Relaxed structures: WGe2

In WGe2, one W atom in 9 was replaced by Mn, Nb or Mo. All runs used one cell of 27 atoms, in which the atoms and the lattice relaxed.

WGe2 (I4/mmm), relaxed in MS2 (VASP):
{"group": "I4/mmm", "cell": {"a": 3.299, "c": 8.189}, "sites": [["Ge", "4e", 0, 0, 0.3372], ["W", "2a", 0, 0, 0]]}

Mn substituting for W in WGe2 (I4/mmm), 1 in 9, spin-polarized, relaxed in PBEsol (GPAW):
{"group": "I4/mmm", "cell": {"a": 9.887, "c": 8.178}, "sites": [["Ge", "4e", 0, 0, 0.3362], ["Ge", "16m", 0.165, 0.165, 0.1612], ["Ge", "16n", 0, 0.333, 0.3363], ["Mn", "2a", 0, 0, 0], ["W", "8h", 0.166, 0.166, 0.5], ["W", "8i", 0, 0.3337, 0]]}

Nb substituting for W in WGe2 (I4/mmm), 1 in 9, relaxed in PBEsol (GPAW):
{"group": "I4/mmm", "cell": {"a": 9.937, "c": 8.218}, "sites": [["Ge", "4e", 0, 0, 0.3375], ["Ge", "16m", 0.1674, 0.1674, 0.1629], ["Ge", "16n", 0, 0.333, 0.3372], ["Nb", "2a", 0, 0, 0], ["W", "8h", 0.167, 0.167, 0.5], ["W", "8i", 0, 0.3343, 0]]}

Mo substituting for W in WGe2 (I4/mmm), 1 in 9, relaxed in PBEsol (GPAW):
{"group": "I4/mmm", "cell": {"a": 9.913, "c": 8.202}, "sites": [["Ge", "4e", 0, 0, 0.3369], ["Ge", "16m", 0.1665, 0.1665, 0.1627], ["Ge", "16n", 0, 0.3333, 0.3371], ["Mo", "2a", 0, 0, 0], ["W", "8h", 0.1664, 0.1664, 0.5], ["W", "8i", 0, 0.3333, 0]]}

Mo substituting for W in WGe2 (I4/mmm), 1 in 9, relaxed in PBE (VASP):
{"group": "I4/mmm", "cell": {"a": 10.027, "c": 8.299}, "sites": [["Ge", "4e", 0, 0, 0.3376], ["Ge", "16m", 0.1666, 0.1666, 0.1622], ["Ge", "16n", 0, 0.3333, 0.3377], ["Mo", "2a", 0, 0, 0], ["W", "8h", 0.1665, 0.1665, 0.5], ["W", "8i", 0, 0.3332, 0]]}

Mo substituting for W in WGe2 (I4/mmm), 1 in 9, relaxed in MS2 (VASP):
{"group": "I4/mmm", "cell": {"a": 9.899, "c": 8.189}, "sites": [["Ge", "4e", 0, 0, 0.3373], ["Ge", "16m", 0.1667, 0.1667, 0.1627], ["Ge", "16n", 0, 0.3333, 0.3372], ["Mo", "2a", 0, 0, 0], ["W", "8h", 0.1664, 0.1664, 0.5], ["W", "8i", 0, 0.3334, 0]]}
